Relaxed structures: Nb5W2Mo5

One point defect at a time was put into Nb5W2Mo5: Nb vacancy (next to 6 Mo, 6 Nb and 2 W); Mo vacancy (next to 2 Mo and 6 Nb). The perfect cell has 36 atoms. Its lattice was held, and the atoms relaxed.

Nb5W2Mo5 (C2/m), relaxed in r2SCAN:
{"group": "C2/m", "cell": {"a": 9.639, "b": 4.534, "c": 9.642, "beta": 109.66}, "sites": [["Mo", "2d", 0, 0.5, 0.5], ["Mo", "4i", 0.0806, 0.5, 0.2473], ["Mo", "4i", 0.1687, 0.5, 0.0015], ["Nb", "2a", 0, 0, 0], ["Nb", "4i", 0.1637, 0, 0.5022], ["Nb", "4i", 0.2484, 0.5, 0.7508], ["W", "4i", 0.0822, 0, 0.7539]]}

Nb5W2Mo5 (C2/m), relaxed in PBEsol:
{"group": "C2/m", "cell": {"a": 9.568, "b": 4.495, "c": 9.578, "beta": 109.57}, "sites": [["Mo", "2d", 0, 0.5, 0.5], ["Mo", "4i", 0.0809, 0.5, 0.2476], ["Mo", "4i", 0.1683, 0.5, 0.0011], ["Nb", "2a", 0, 0, 0], ["Nb", "4i", 0.1641, 0, 0.5017], ["Nb", "4i", 0.2488, 0.5, 0.7512], ["W", "4i", 0.0825, 0, 0.7535]]}

Nb5W2Mo5 (C2/m), relaxed in r2SCAN+SOC:
{"group": "C2/m", "cell": {"a": 9.639, "b": 4.532, "c": 9.647, "beta": 109.66}, "sites": [["Mo", "2d", 0, 0.5, 0.5], ["Mo", "4i", 0.0807, 0.5, 0.2473], ["Mo", "4i", 0.1686, 0.5, 0.0014], ["Nb", "2a", 0, 0, 0], ["Nb", "4i", 0.1638, 0, 0.5021], ["Nb", "4i", 0.2485, 0.5, 0.7508], ["W", "4i", 0.0822, 0, 0.7538]]}

A neutral Nb vacancy (next to 6 Mo, 6 Nb and 2 W) in Nb5W2Mo5 (C2/m), 36-atom cell, relaxed in r2SCAN:
35
Lattice="4.8196 6.8005 -0.0059 -4.8196 6.8005 0.0059 -3.2325 0 9.0839" pbc="T T T"
Mo -3.195 4.544 0.013
Nb 0.002 4.536 0.003
Nb -4.82 6.801 0.017
Mo 1.62 6.801 0.019
Mo -3.195 9.057 0.013
Nb 0.002 9.065 0.003
Mo -0.044 2.274 2.243
Mo -0.019 6.801 2.25
W 3.267 6.801 2.248
Mo -0.044 11.327 2.243
Nb 1.63 4.527 2.289
W -1.608 4.553 2.254
Nb -3.249 6.801 2.323
W -1.608 9.048 2.254
Nb 1.63 9.074 2.289
Mo -1.597 2.236 4.533
Nb -3.241 4.643 4.524
Nb 1.687 6.801 4.522
Nb -3.241 8.958 4.524
Mo -1.597 11.365 4.533
Nb -0.046 4.512 4.561
Mo -1.579 6.801 4.554
Nb -0.046 9.089 4.561
Mo -3.199 2.277 6.813
Nb -4.858 4.55 6.815
W -1.654 4.531 6.824
W -6.441 6.801 6.837
Mo -3.216 6.801 6.823
Nb -0.017 6.801 6.819
Nb -4.858 9.051 6.815
W -1.654 9.07 6.824
Mo -3.199 11.324 6.813
Mo -0.032 4.521 9.062
Mo -4.851 6.801 9.052
Mo -0.032 9.08 9.062

A neutral Nb vacancy (next to 6 Mo, 6 Nb and 2 W) in Nb5W2Mo5 (C2/m), 36-atom cell, relaxed in PBEsol:
35
Lattice="4.7842 6.7428 -0.0027 -4.7842 6.7428 0.0027 -3.2028 0 9.0272" pbc="T T T"
Mo -3.175 4.502 0.007
Nb 0.001 4.498 0.003
Nb -4.783 6.743 0.012
Mo 1.605 6.743 0.016
Mo -3.175 8.984 0.007
Nb 0.001 8.988 0.003
Mo -0.037 2.253 2.233
W -1.597 4.514 2.241
Mo -0.013 6.743 2.239
W 3.241 6.743 2.242
W -1.597 8.972 2.241
Mo -0.037 11.232 2.233
Nb 1.618 4.491 2.272
Nb -3.221 6.743 2.297
Nb 1.618 8.995 2.272
Mo -1.587 2.223 4.505
Nb -0.037 4.474 4.528
Nb -3.215 4.596 4.499
Mo -1.565 6.743 4.524
Nb 1.67 6.743 4.501
Nb -3.215 8.89 4.499
Nb -0.037 9.012 4.528
Mo -1.587 11.263 4.505
Mo -3.174 2.258 6.769
Nb -4.815 4.512 6.77
W -1.633 4.494 6.78
W -6.387 6.743 6.789
Mo -3.19 6.743 6.782
Nb -0.011 6.743 6.782
Nb -4.815 8.973 6.77
W -1.633 8.991 6.78
Mo -3.174 11.228 6.769
Mo -0.023 4.484 9.011
Mo -4.808 6.743 9.001
Mo -0.023 9.002 9.011

A neutral Nb vacancy (next to 6 Mo, 6 Nb and 2 W) in Nb5W2Mo5 (C2/m), 36-atom cell, relaxed in r2SCAN+SOC:
35
Lattice="4.8194 6.7986 -0.0065 -4.8194 6.7986 0.0065 -3.2334 0 9.0893" pbc="T T T"
Mo -3.195 4.543 0.012
Nb 0.003 4.536 0.003
Nb -4.819 6.799 0.017
Mo 1.621 6.799 0.017
Mo -3.195 9.054 0.012
Nb 0.003 9.062 0.003
Mo -0.043 2.273 2.244
Mo -0.043 11.324 2.244
Nb 1.629 4.526 2.289
W -1.608 4.551 2.257
Nb -3.25 6.799 2.325
Mo -0.019 6.799 2.251
W 3.266 6.799 2.251
W -1.608 9.046 2.257
Nb 1.629 9.072 2.289
Mo -1.597 2.233 4.536
Nb -3.243 4.642 4.526
Nb 1.684 6.799 4.524
Nb -3.243 8.955 4.526
Mo -1.597 11.364 4.536
Nb -0.046 4.51 4.563
Mo -1.581 6.799 4.557
Nb -0.046 9.087 4.563
Mo -3.2 2.276 6.817
Nb -4.857 4.548 6.82
W -1.654 4.529 6.828
W -6.441 6.799 6.839
Mo -3.217 6.799 6.826
Nb -0.017 6.799 6.823
Nb -4.857 9.049 6.82
W -1.654 9.068 6.828
Mo -3.2 11.321 6.817
Mo -0.033 4.521 9.069
Mo -4.852 6.799 9.059
Mo -0.033 9.077 9.069

A neutral Mo vacancy (next to 2 Mo and 6 Nb) in Nb5W2Mo5 (C2/m), 36-atom cell, relaxed in r2SCAN:
{"group": "C2/m", "cell": {"a": 9.639, "b": 13.601, "c": 9.642, "beta": 109.66}, "sites": [["Mo", "4h", 0, 0.1687, 0.5], ["Mo", "4i", 0.0803, 0.5, 0.2475], ["Mo", "4i", 0.1686, 0.5, 0.0013], ["Mo", "8j", 0.0839, 0.1662, 0.2499], ["Mo", "8j", 0.1685, 0.1665, 0.0014], ["Nb", "2a", 0, 0, 0], ["Nb", "4g", 0, 0.3332, 0], ["Nb", "4i", 0.1613, 0, 0.5029], ["Nb", "4i", 0.2411, 0.5, 0.746], ["Nb", "8j", 0.1595, 0.3379, 0.5026], ["Nb", "8j", 0.248, 0.167, 0.7489], ["W", "4i", 0.0807, 0, 0.7542], ["W", "8j", 0.0814, 0.3329, 0.7552]]}

A neutral Mo vacancy (next to 2 Mo and 6 Nb) in Nb5W2Mo5 (C2/m), 36-atom cell, relaxed in PBEsol:
{"group": "C2/m", "cell": {"a": 9.568, "b": 13.486, "c": 9.578, "beta": 109.57}, "sites": [["Mo", "4h", 0, 0.1687, 0.5], ["Mo", "4i", 0.0806, 0.5, 0.2476], ["Mo", "4i", 0.1681, 0.5, 0.0011], ["Mo", "8j", 0.084, 0.1663, 0.2501], ["Mo", "8j", 0.1681, 0.1664, 0.001], ["Nb", "2a", 0, 0, 0], ["Nb", "4g", 0, 0.3331, 0], ["Nb", "4i", 0.1618, 0, 0.5024], ["Nb", "4i", 0.2417, 0.5, 0.7465], ["Nb", "8j", 0.1599, 0.3379, 0.5022], ["Nb", "8j", 0.2484, 0.167, 0.7492], ["W", "4i", 0.0809, 0, 0.7537], ["W", "8j", 0.0817, 0.3329, 0.7548]]}

A neutral Mo vacancy (next to 2 Mo and 6 Nb) in Nb5W2Mo5 (C2/m), 36-atom cell, relaxed in r2SCAN+SOC:
{"group": "C2/m", "cell": {"a": 9.639, "b": 13.597, "c": 9.647, "beta": 109.66}, "sites": [["Mo", "4h", 0, 0.1688, 0.5], ["Mo", "4i", 0.0803, 0.5, 0.2475], ["Mo", "4i", 0.1685, 0.5, 0.0012], ["Mo", "8j", 0.084, 0.1662, 0.2499], ["Mo", "8j", 0.1684, 0.1664, 0.0013], ["Nb", "2a", 0, 0, 0], ["Nb", "4g", 0, 0.3333, 0], ["Nb", "4i", 0.1613, 0, 0.5028], ["Nb", "4i", 0.2412, 0.5, 0.746], ["Nb", "8j", 0.1595, 0.3379, 0.5025], ["Nb", "8j", 0.2481, 0.167, 0.7489], ["W", "4i", 0.0808, 0, 0.7543], ["W", "8j", 0.0815, 0.3328, 0.7552]]}
